Relaxed structures: BaB2HfO6

A uniaxial stress strained BaB2HfO6 along [11-20]. Positive strain is tensile. Indices refer to the conventional cell of the ordered crystal (R-3). The atoms and the rest of the lattice relaxed, so that the only stress is the imposed one.

BaB2HfO6 (R-3), relaxed in HSE06:
{"group": "R-3", "cell": {"a": 5.144, "c": 17.178}, "sites": [["B", "6c", 0, 0, 0.2367], ["Ba", "3a", 0, 0, 0], ["Hf", "3b", 0, 0, 0.5], ["O", "18f", 0.0341, 0.4566, 0.9052]]}

BaB2HfO6 (R-3), -1% uniaxial strain along [11-20], relaxed in HSE06:
{"group": "P-1", "cell": {"a": 5.092, "b": 5.137, "c": 6.467, "alpha": 66.64, "beta": 67.15, "gamma": 60.3}, "sites": [["B", "2i", 0.2355, 0.2351, 0.2905], ["Ba", "1a", 0, 0, 0], ["Hf", "1h", 0.5, 0.5, 0.5], ["O", "2i", 0.0638, 0.677, 0.7143], ["O", "2i", 0.3238, 0.4497, 0.2855], ["O", "2i", 0.4501, 0.9391, 0.2839]]}

BaB2HfO6 (R-3), -1% uniaxial strain along [11-20], relaxed in PBEsol:
{"group": "P-1", "cell": {"a": 5.093, "b": 5.139, "c": 6.369, "alpha": 66.24, "beta": 66.8, "gamma": 60.3}, "sites": [["B", "2i", 0.2366, 0.2363, 0.2868], ["Ba", "1a", 0, 0, 0], ["Hf", "1h", 0.5, 0.5, 0.5], ["O", "2i", 0.0642, 0.6749, 0.7178], ["O", "2i", 0.3257, 0.4515, 0.2819], ["O", "2i", 0.4516, 0.939, 0.2802]]}

BaB2HfO6 (R-3), -1% uniaxial strain along [11-20], relaxed in r2SCAN:
{"group": "P-1", "cell": {"a": 5.113, "b": 5.157, "c": 6.395, "alpha": 66.25, "beta": 66.76, "gamma": 60.29}, "sites": [["B", "2i", 0.2366, 0.2363, 0.2872], ["Ba", "1a", 0, 0, 0], ["Hf", "1h", 0.5, 0.5, 0.5], ["O", "2i", 0.0635, 0.6692, 0.7173], ["O", "2i", 0.3315, 0.4451, 0.2824], ["O", "2i", 0.4453, 0.9393, 0.2809]]}

BaB2HfO6 (R-3), +1% uniaxial strain along [11-20], relaxed in HSE06:
{"group": "P-1", "cell": {"a": 5.15, "b": 5.15, "c": 6.411, "alpha": 113.43, "beta": 90.35, "gamma": 119.43}, "sites": [["B", "2i", 0.2347, 0.473, 0.7107], ["Ba", "1a", 0, 0, 0], ["Hf", "1f", 0.5, 0, 0.5], ["O", "2i", 0.0623, 0.6147, 0.2836], ["O", "2i", 0.3284, 0.2679, 0.7148], ["O", "2i", 0.4426, 0.7747, 0.7166]]}

BaB2HfO6 (R-3), +1% uniaxial strain along [11-20], relaxed in PBEsol:
{"group": "P-1", "cell": {"a": 5.15, "b": 5.15, "c": 6.308, "alpha": 113.78, "beta": 90.35, "gamma": 119.4}, "sites": [["B", "2i", 0.2356, 0.4754, 0.7146], ["Ba", "1a", 0, 0, 0], ["Hf", "1f", 0.5, 0, 0.5], ["O", "2i", 0.0628, 0.613, 0.28], ["O", "2i", 0.3298, 0.2691, 0.7184], ["O", "2i", 0.4443, 0.7784, 0.7204]]}

BaB2HfO6 (R-3), +1% uniaxial strain along [11-20], relaxed in r2SCAN:
{"group": "P-1", "cell": {"a": 5.169, "b": 5.169, "c": 6.334, "alpha": 113.79, "beta": 90.35, "gamma": 119.4}, "sites": [["B", "2i", 0.2356, 0.4751, 0.714], ["Ba", "1a", 0, 0, 0], ["Hf", "1f", 0.5, 0, 0.5], ["O", "2i", 0.0622, 0.6193, 0.2807], ["O", "2i", 0.3356, 0.2753, 0.7178], ["O", "2i", 0.4377, 0.7774, 0.7197]]}

BaB2HfO6 (R-3), +2% uniaxial strain along [11-20], relaxed in HSE06:
{"group": "P-1", "cell": {"a": 5.155, "b": 5.156, "c": 6.372, "alpha": 113.36, "beta": 90.65, "gamma": 118.84}, "sites": [["B", "2i", 0.2323, 0.4726, 0.7111], ["Ba", "1a", 0, 0, 0], ["Hf", "1f", 0.5, 0, 0.5], ["O", "2i", 0.064, 0.617, 0.2829], ["O", "2i", 0.3286, 0.2685, 0.7139], ["O", "2i", 0.4364, 0.7731, 0.7177]]}

BaB2HfO6 (R-3), +2% uniaxial strain along [11-20], relaxed in PBEsol:
{"group": "P-1", "cell": {"a": 5.154, "b": 5.156, "c": 6.266, "alpha": 113.68, "beta": 90.66, "gamma": 118.8}, "sites": [["B", "2i", 0.2332, 0.4749, 0.715], ["Ba", "1a", 0, 0, 0], ["Hf", "1f", 0.5, 0, 0.5], ["O", "2i", 0.0647, 0.6153, 0.2793], ["O", "2i", 0.3295, 0.2693, 0.7174], ["O", "2i", 0.4382, 0.7766, 0.7216]]}

BaB2HfO6 (R-3), +2% uniaxial strain along [11-20], relaxed in r2SCAN:
{"group": "P-1", "cell": {"a": 5.175, "b": 5.176, "c": 6.296, "alpha": 113.73, "beta": 90.69, "gamma": 118.82}, "sites": [["B", "2i", 0.2336, 0.4748, 0.7145], ["Ba", "1a", 0, 0, 0], ["Hf", "1f", 0.5, 0, 0.5], ["O", "2i", 0.0636, 0.6219, 0.2799], ["O", "2i", 0.3367, 0.2766, 0.7171], ["O", "2i", 0.4314, 0.7759, 0.7207]]}

BaB2HfO6 (R-3), +2% uniaxial strain along [11-20], other dimensions held, relaxed in HSE06:
{"group": "P-1", "cell": {"a": 5.169, "b": 5.169, "c": 6.451, "alpha": 66.63, "beta": 66.63, "gamma": 60.99}, "sites": [["B", "2i", 0.234, 0.2351, 0.2911], ["Ba", "1a", 0, 0, 0], ["Hf", "1h", 0.5, 0.5, 0.5], ["O", "2i", 0.0622, 0.6699, 0.7145], ["O", "2i", 0.3305, 0.4424, 0.2864], ["O", "2i", 0.4384, 0.9406, 0.2854]]}

BaB2HfO6 (R-3), +2% uniaxial strain along [11-20], other dimensions held, relaxed in PBEsol:
{"group": "P-1", "cell": {"a": 5.171, "b": 5.171, "c": 6.352, "alpha": 66.24, "beta": 66.24, "gamma": 60.99}, "sites": [["B", "2i", 0.2354, 0.2366, 0.2874], ["Ba", "1a", 0, 0, 0], ["Hf", "1h", 0.5, 0.5, 0.5], ["O", "2i", 0.0623, 0.6684, 0.7178], ["O", "2i", 0.3321, 0.4451, 0.2824], ["O", "2i", 0.4407, 0.9405, 0.2821]]}

BaB2HfO6 (R-3), +2% uniaxial strain along [11-20], other dimensions held, relaxed in r2SCAN:
{"group": "P-1", "cell": {"a": 5.19, "b": 5.19, "c": 6.376, "alpha": 66.24, "beta": 66.24, "gamma": 60.99}, "sites": [["B", "2i", 0.2353, 0.2364, 0.2878], ["Ba", "1a", 0, 0, 0], ["Hf", "1h", 0.5, 0.5, 0.5], ["O", "2i", 0.0618, 0.662, 0.7173], ["O", "2i", 0.3385, 0.4377, 0.2831], ["O", "2i", 0.4335, 0.9408, 0.2827]]}
